Relaxed structures: BN

Sheets with different numbers of (0001) layers were taken from layered BN, stacked as in the bulk. Each sheet stands free in vacuum, and its atoms and in-plane lattice relaxed.

A sheet of BN (R3m), 5 layers, relaxed in rev-vdW-DF2 (VASP):
10
Lattice="2.5103 0 0 -1.2552 2.174 0 0 0 25.9542" pbc="T T F"
N 1.255 0.725 6.449
B 0 0 6.45
N 0 0 9.717
B 0 1.449 9.718
B 1.255 0.725 12.978
N 0 1.449 12.977
B 0 0 16.237
N 1.255 0.725 16.236
N 0 0 19.505
B 0 1.449 19.504
